Relaxed structures: LaPb3

Hydrostatic pressure was applied to LaPb3. The atoms and the lattice relaxed at each pressure.

LaPb3 (Pm-3m), at 2 GPa, relaxed in PBEsol (VASP):
{"group": "Pm-3m", "cell": {"a": 4.827}, "sites": [["La", "1a", 0, 0, 0], ["Pb", "3c", 0, 0.5, 0.5]]}

LaPb3 (Pm-3m), at 2 GPa, relaxed in PBE (GPAW):
{"group": "Pm-3m", "cell": {"a": 4.907}, "sites": [["La", "1a", 0, 0, 0], ["Pb", "3c", 0, 0.5, 0.5]]}

LaPb3 (Pm-3m), at 2 GPa, relaxed in r2SCAN+D3(BJ) (GPAW):
{"group": "Pm-3m", "cell": {"a": 4.854}, "sites": [["La", "1a", 0, 0, 0], ["Pb", "3c", 0, 0.5, 0.5]]}

LaPb3 (Pm-3m), at 4 GPa, relaxed in PBEsol (VASP):
{"group": "Pm-3m", "cell": {"a": 4.78}, "sites": [["La", "1a", 0, 0, 0], ["Pb", "3c", 0, 0.5, 0.5]]}

LaPb3 (Pm-3m), at 4 GPa, relaxed in PBE (GPAW):
{"group": "Pm-3m", "cell": {"a": 4.854}, "sites": [["La", "1a", 0, 0, 0], ["Pb", "3c", 0, 0.5, 0.5]]}

LaPb3 (Pm-3m), at 4 GPa, relaxed in r2SCAN+D3(BJ) (GPAW):
{"group": "Pm-3m", "cell": {"a": 4.807}, "sites": [["La", "1a", 0, 0, 0], ["Pb", "3c", 0, 0.5, 0.5]]}

LaPb3 (Pm-3m), at 8 GPa, relaxed in PBEsol (VASP):
{"group": "Pm-3m", "cell": {"a": 4.702}, "sites": [["La", "1a", 0, 0, 0], ["Pb", "3c", 0, 0.5, 0.5]]}

LaPb3 (Pm-3m), at 8 GPa, relaxed in PBE (GPAW):
{"group": "Pm-3m", "cell": {"a": 4.766}, "sites": [["La", "1a", 0, 0, 0], ["Pb", "3c", 0, 0.5, 0.5]]}

LaPb3 (Pm-3m), at 8 GPa, relaxed in r2SCAN+D3(BJ) (GPAW):
{"group": "Pm-3m", "cell": {"a": 4.729}, "sites": [["La", "1a", 0, 0, 0], ["Pb", "3c", 0, 0.5, 0.5]]}
